Ba2NdFe3O7 (Fmmm)

The starting structure is that of Ba2DyCu3O7 (Pmmm), with Dy replaced by Nd, and Cu replaced by Fe.

Method
VASP relaxed the atoms and the lattice in PBE+U, with PBE PAW potentials (O, Fe_pv, Ba_sv_GW, Nd_3), a 520 eV cutoff, Gaussian smearing of 0.05 eV, U = 5.3 eV on Fe d and 4×4×4 k-points along the computed cell's own vectors. r2SCAN was run once at that geometry, with no U, from the same starting spins. The spins are collinear and spin–orbit coupling is left out, so no moment has an orbital part. An atom's moment is the part within a sphere round it, so the atoms' moments needn't add up to the cell's. In a test, such moments on V to Ni lay typically 0.2 to 0.4 μB from measured ordered moments. In a test, a search of spin orders like the one below ended with antiparallel spins for three in four known antiferromagnets, and with parallel ones for seven in eight ferromagnets.

Computing times, on virtual CPUs of a shared Intel Xeon server
Method | k-points | Work | Runs | Total CPU time
PBE+U (VASP) | 4×4×4 | 1 cell of 26 atoms, relaxed | 22 | 49 h
r2SCAN (VASP) | 4×4×4 | 1 cell of 26 atoms, fixed geometry | 1 | 7.4 h
A total includes any relaxation, mostly from another method's geometry, and further runs for band edges, spin states, other properties or references, whose cells and meshes can differ.

The 4f electrons of Nd are frozen in the core, as in Nd³⁺, so no computed moment includes theirs. By Hund's rules the free ion has 3.27 μB, from spin and orbit together, and a crystal's field can lower that. The PBE+U formation energy is against the pure elements, each relaxed by the same method but with no U on Fe. It includes the fitted corrections of Wang et al. (2021) that the Materials Project uses: −0.687 eV for each O and −2.256 eV for each Fe. In a test on known compounds, such values lay typically 0.05 eV per atom from measured enthalpies, and over 0.18 in one case of ten. It doesn't show whether the crystal is stable against other compounds.

Structure
The crystal is orthorhombic, Fmmm (No. 69), with a = 7.776 Å, b = 8.267 Å, c = 23.757 Å. These and the sites are of the conventional cell, and the computed one has 26 atoms.

Element | Site | Position | Spin moment in PBE+U, without the 4f electrons of Nd (μB) | Spin moment in r2SCAN, without the 4f electrons of Nd (μB)
O | 8i | 0, 0, 0.0820 | 0.03 | 0.05
O | 16n | 0.2505, 0, 0.1885 | 0.06 | 0.05
O | 8h | 0, 0.2592, 0 | 0.01 | −0.01
O | 16m | 0, 0.2636, 0.1859 | 0.08 | 0.09
Fe | 8i | 0, 0, 0.1701 | −3.62 | −3.38
Fe | 4a | 0, 0, 0 | 3.69 | 3.54
Ba | 16j | 1/4, 1/4, 0.0888 | 0.00 | 0.00
Nd | 8f | 1/4, 1/4, 1/4 | 0.00 | 0.00
O | 8i | 0, 0, 0.4132 | 0.10 | 0.10
Fe | 8i | 0, 0, 0.3321 | 4.15 | 3.90
Fe | 4b | 0, 0, 1/2 | −3.65 | −3.48

Results
Property | Method and value
Net spin moment of the 26-atom cell, without the 4f electrons of Nd | PBE+U gives 2.00 μB, r2SCAN gives 2.00 μB
Formation energy | PBE+U gives −2.480 eV/atom
Volume | PBE+U gives 14.68 Å³ per atom

In PBE+U the state given has antiparallel spins that don't cancel, and a gap at the computed k-points. Its spins started with sizes of 5 μB on Fe. The cell was doubled to hold this order. The crystal was first relaxed from a start with parallel spins, and two other patterns of signs were then tried at that geometry. The lower lay 43 meV per atom of Fe below the first state, so it was relaxed in its turn and was taken further. The first had parallel spins, with a net moment of 26.00 μB for this cell. An order that wasn't tried may lie lower. While the symmetry was kept, the lowest of these states had partly filled d levels and no gap. So it was relaxed again with no symmetry, which lets the d orbitals fill otherwise. That lowered it by 35 meV per atom, and gave the structure and values here. The orders weren't compared again. Any distortions of under 0.02 Å were then averaged out. The crystal started in the space group Pmmm and ended in Fmmm. That change may belong to this one state at 0 K, and need not be seen in a sample.